Relaxed structures: Cu5Al

Superlattices of Cu5Al and Cu5In were built with (0001) interfaces. Each has n planes of Al and then n of In, and n was varied. Each stands free: its atoms and lattice relaxed, so the two kinds of layer share one in-plane lattice. The two pure crystals are given unstrained, in the same structure.

Cu5Al (P-62m), relaxed in r2SCAN (VASP):
{"group": "P-62m", "cell": {"a": 4.43, "c": 4.191}, "sites": [["Al", "1a", 0, 0, 0], ["Cu", "2c", "1/3", "2/3", 0], ["Cu", "3g", 0, 0.6651, 0.5]]}

Cu5Al (P-62m), relaxed in PBEsol (VASP):
{"group": "P-62m", "cell": {"a": 4.418, "c": 4.178}, "sites": [["Al", "1a", 0, 0, 0], ["Cu", "2c", "1/3", "2/3", 0], ["Cu", "3g", 0, 0.6643, 0.5]]}

Cu10AlIn (P-62m), 1 + 1 superlattice, relaxed in PBEsol (VASP):
{"group": "P-62m", "cell": {"a": 4.494, "c": 8.462}, "sites": [["Al", "1b", 0, 0, 0.5], ["Cu", "2c", "1/3", "2/3", 0], ["Cu", "2d", "1/3", "2/3", 0.5], ["Cu", "6i", 0, 0.6564, 0.2572], ["In", "1a", 0, 0, 0]]}

Cu10AlIn (P-62m), 2 + 2 superlattice, relaxed in r2SCAN (VASP):
{"group": "P-62m", "cell": {"a": 4.516, "c": 16.963}, "sites": [["Al", "2e", 0, 0, 0.3776], ["Cu", "3f", 0, 0.6424, 0], ["Cu", "3g", 0, 0.6657, 0.5], ["Cu", "4h", "1/3", "2/3", 0.1289], ["Cu", "4h", "1/3", "2/3", 0.3785], ["Cu", "6i", 0, 0.657, 0.2567], ["In", "2e", 0, 0, 0.1267]]}

Cu10AlIn (P-62m), 2 + 2 superlattice, relaxed in PBEsol (VASP):
{"group": "P-62m", "cell": {"a": 4.497, "c": 16.892}, "sites": [["Al", "2e", 0, 0, 0.3774], ["Cu", "3f", 0, 0.6436, 0], ["Cu", "3g", 0, 0.6648, 0.5], ["Cu", "4h", "1/3", "2/3", 0.1285], ["Cu", "4h", "1/3", "2/3", 0.3782], ["Cu", "6i", 0, 0.6565, 0.2563], ["In", "2e", 0, 0, 0.1267]]}

Cu5In (P-62m), relaxed in r2SCAN (VASP):
{"group": "P-62m", "cell": {"a": 4.597, "c": 4.284}, "sites": [["Cu", "2c", "1/3", "2/3", 0], ["Cu", "3g", 0, 0.6395, 0.5], ["In", "1a", 0, 0, 0]]}
